Relaxed structures: In2GaAs3

Films of In2GaAs3 with (110) faces were cut to different thicknesses. Each has the bulk's composition, and bare surfaces. Indices refer to the conventional cell of the ordered crystal (C2221). On the cubic axes of the simpler crystal in which Ga and In aren't told apart, (110) is of the type {310}. The in-plane lattice was held at the bulk's, and all atoms relaxed.

In2GaAs3 (C2221), relaxed in PBEsol (GPAW):
{"group": "C222_1", "cell": {"a": 5.958, "b": 17.811, "c": 5.943}, "sites": [["As", "4a", 0.2313, 0, 0], ["As", "8c", 0.2409, 0.1626, 0.5166], ["Ga", "4b", 0, 0.0804, 0.75], ["In", "4b", 0, 0.2476, 0.25], ["In", "4b", 0, 0.4174, 0.75]]}

The (110) surface of In2GaAs3 (C2221), 5.7 Å film, relaxed in PBEsol (GPAW):
12
Lattice="5.9431 0 0 0 9.3907 0 0 0 17.717" pbc="T T F"
In 0.225 0.462 6.562
As 3.668 5.736 6.896
As 5.514 7.259 7.451
As 3.699 1.315 7.918
In 4.518 3.757 8.38
Ga 1.691 6.238 8.431
In 1.547 1.855 9.337
Ga 4.662 8.766 9.286
As 0.728 4.298 9.799
As 2.542 7.745 10.266
As 0.696 9.268 10.821
In 3.197 5.151 11.155

The (110) surface of In2GaAs3 (C2221), 11.3 Å film, relaxed in PBEsol (GPAW):
24
Lattice="5.9431 0 0 0 9.3907 0 0 0 23.3675" pbc="T T F"
As 3.611 5.966 6.717
In 0.34 0.896 7.032
As 5.533 7.481 7.42
In 4.242 3.67 7.859
As 3.129 1.271 8.196
Ga 1.623 6.227 8.353
As 0.419 4.226 9.283
Ga 4.509 8.81 9.331
In 1.727 2.155 10.279
As 2.944 7.134 10.256
In 4.568 5.191 11.029
As 0.042 0.339 11.147
As 3.013 3.385 12.221
In 1.597 7.923 12.339
In 4.699 1.569 13.089
As 5.915 5.98 13.112
Ga 1.538 4.304 14.037
As 3.39 8.889 14.085
Ga 4.594 6.887 15.015
As 0.158 2.453 15.171
In 1.271 0.054 15.509
As 2.561 5.633 15.948
In 3.311 2.828 16.336
As 0.639 7.148 16.651

The (110) surface of In2GaAs3 (C2221), 17.0 Å film, relaxed in PBEsol (GPAW):
36
Lattice="5.9431 0 0 0 9.3907 0 0 0 29.0181" pbc="T T F"
As 3.579 5.954 6.71
In 0.276 0.873 6.993
As 5.51 7.462 7.402
In 4.215 3.673 7.881
As 3.079 1.269 8.147
Ga 1.608 6.22 8.372
As 0.357 4.269 9.349
Ga 4.454 8.797 9.283
In 1.672 2.167 10.227
As 2.932 7.129 10.278
As 5.916 0.351 11.077
In 4.566 5.228 11.159
As 2.992 3.338 12.177
In 1.516 7.98 12.287
In 4.562 1.435 13.046
As 0.033 6.041 13.235
Ga 1.554 4.24 14.003
As 3.181 8.861 14.118
As 0.209 2.364 14.9
Ga 4.526 6.985 15.015
As 3.004 5.184 15.783
In 1.591 0.4 15.972
In 4.487 3.246 16.731
As 0.02 7.887 16.841
As 2.945 1.484 17.941
In 1.595 5.998 17.859
As 5.904 4.097 18.74
In 4.644 9.058 18.792
Ga 1.482 2.429 19.735
As 3.328 6.957 19.67
Ga 4.58 5.006 20.646
As 0.107 0.566 20.871
In 1.243 7.553 21.137
As 2.538 3.764 21.616
In 3.247 0.963 22.025
As 0.608 5.271 22.308
